Relaxed structures: Mg2YGe2

Superlattices of Mg2YGe2 and Mg2YSi2 were built with (110) interfaces. Each has n planes of Ge and then n of Si, and n was varied. Indices refer to the conventional cell of the ordered crystal (I4/mmm). Each stands free: its atoms and lattice relaxed, so the two kinds of layer share one in-plane lattice. The two pure crystals are given unstrained, in the same structure.

Mg2YGe2 (I4/mmm), relaxed in r2SCAN (VASP):
{"group": "I4/mmm", "cell": {"a": 4.217, "c": 11.735}, "sites": [["Ge", "4e", 0, 0, 0.3942], ["Mg", "4d", 0, 0.5, 0.25], ["Y", "2a", 0, 0, 0]]}

Mg2YGe2 (I4/mmm), relaxed in PBEsol (VASP):
{"group": "I4/mmm", "cell": {"a": 4.179, "c": 11.782}, "sites": [["Ge", "4e", 0, 0, 0.3956], ["Mg", "4d", 0, 0.5, 0.25], ["Y", "2a", 0, 0, 0]]}

Mg2YSiGe (Cmmm), 1 + 1 superlattice, relaxed in PBEsol (VASP):
{"group": "Cmmm", "cell": {"a": 5.865, "b": 11.705, "c": 5.869}, "sites": [["Ge", "4j", 0, 0.1046, 0.5], ["Mg", "8m", 0.25, 0.25, 0.2466], ["Si", "4i", 0, 0.4, 0], ["Y", "2a", 0, 0, 0], ["Y", "2c", 0, 0.5, 0.5]]}

Mg2YSiGe (Cmme), 2 + 2 superlattice, relaxed in PBEsol (VASP):
{"group": "Cmme", "cell": {"a": 5.864, "b": 11.708, "c": 11.741}, "sites": [["Ge", "8m", 0, 0.1455, 0.8742], ["Mg", "4a", 0.25, 0, 0], ["Mg", "4b", 0.25, 0, 0.5], ["Mg", "8l", 0.25, 0, 0.2528], ["Si", "8m", 0, 0.15, 0.3757], ["Y", "4g", 0, 0.25, 0.129], ["Y", "4g", 0, 0.25, 0.6214]]}

Mg2YSi2 (I4/mmm), relaxed in r2SCAN (VASP):
{"group": "I4/mmm", "cell": {"a": 4.176, "c": 11.505}, "sites": [["Mg", "4d", 0, 0.5, 0.25], ["Si", "4e", 0, 0, 0.3983], ["Y", "2a", 0, 0, 0]]}

Mg2YSi2 (I4/mmm), relaxed in PBEsol (VASP):
{"group": "I4/mmm", "cell": {"a": 4.135, "c": 11.541}, "sites": [["Mg", "4d", 0, 0.5, 0.25], ["Si", "4e", 0, 0, 0.3991], ["Y", "2a", 0, 0, 0]]}
